Relaxed structures: Bi3RuFe2O9

In Bi3RuFe2O9, every Fe atom was replaced by Al, Sc or Ti. Each began in the structure of Bi3RuFe2O9, and the atoms and the lattice relaxed within its symmetry.

Bi3RuFe2O9 (P-3m1), spin-polarized, unstable to distortion according to a learned potential, relaxed in PBEsol (doubtful):
{"group": "P-3m1", "cell": {"a": 5.413, "c": 6.878}, "sites": [["Bi", "1b", 0, 0, 0.5], ["Bi", "2d", "1/3", "2/3", 0.2258], ["Fe", "2d", "1/3", "2/3", 0.6791], ["O", "3f", 0, 0.5, 0.5], ["O", "6i", 0.16, 0.32, 0.8133], ["Ru", "1a", 0, 0, 0]]}

Bi3RuAl2O9 (P-3m1), spin-polarized, unstable to distortion according to a learned potential, relaxed in PBEsol:
{"group": "P-3m1", "cell": {"a": 5.327, "c": 6.84}, "sites": [["Al", "2d", "1/3", "2/3", 0.6688], ["Bi", "1b", 0, 0, 0.5], ["Bi", "2d", "1/3", "2/3", 0.2067], ["O", "3f", 0, 0.5, 0.5], ["O", "6i", 0.1641, 0.3281, 0.8128], ["Ru", "1a", 0, 0, 0]]}

Bi3RuSc2O9 (P-3m1), spin-polarized, unstable to distortion according to a learned potential, relaxed in PBEsol:
{"group": "P-3m1", "cell": {"a": 5.64, "c": 7.044}, "sites": [["Bi", "1b", 0, 0, 0.5], ["Bi", "2d", "1/3", "2/3", 0.2449], ["O", "3f", 0, 0.5, 0.5], ["O", "6i", 0.1529, 0.3058, 0.8243], ["Ru", "1a", 0, 0, 0], ["Sc", "2d", "1/3", "2/3", 0.6987]]}

Bi3RuTi2O9 (P-3m1), unstable to distortion according to a learned potential, relaxed in PBEsol:
{"group": "P-3m1", "cell": {"a": 5.485, "c": 7.001}, "sites": [["Bi", "1b", 0, 0, 0.5], ["Bi", "2d", "1/3", "2/3", 0.2229], ["O", "3f", 0, 0.5, 0.5], ["O", "6i", 0.1615, 0.323, 0.8196], ["Ru", "1a", 0, 0, 0], ["Ti", "2d", "1/3", "2/3", 0.6906]]}

Bi3RuSc2O9 (P-3m1), held on the lattice of Bi3RuFe2O9, spin-polarized, relaxed in r2SCAN:
{"group": "P-3m1", "cell": {"a": 5.579, "c": 6.935}, "sites": [["Bi", "1b", 0, 0, 0.5], ["Bi", "2d", "1/3", "2/3", 0.2366], ["O", "3f", 0, 0.5, 0.5], ["O", "6i", 0.1536, 0.3071, 0.8222], ["Ru", "1a", 0, 0, 0], ["Sc", "2d", "1/3", "2/3", 0.6947]]}

Bi3RuSc2O9 (P-3m1), held on the lattice of Bi3RuFe2O9, spin-polarized, relaxed in PBEsol:
{"group": "P-3m1", "cell": {"a": 5.415, "c": 6.88}, "sites": [["Bi", "1b", 0, 0, 0.5], ["Bi", "2d", "1/3", "2/3", 0.2189], ["O", "3f", 0, 0.5, 0.5], ["O", "6i", 0.1557, 0.3115, 0.8271], ["Ru", "1a", 0, 0, 0], ["Sc", "2d", "1/3", "2/3", 0.6862]]}
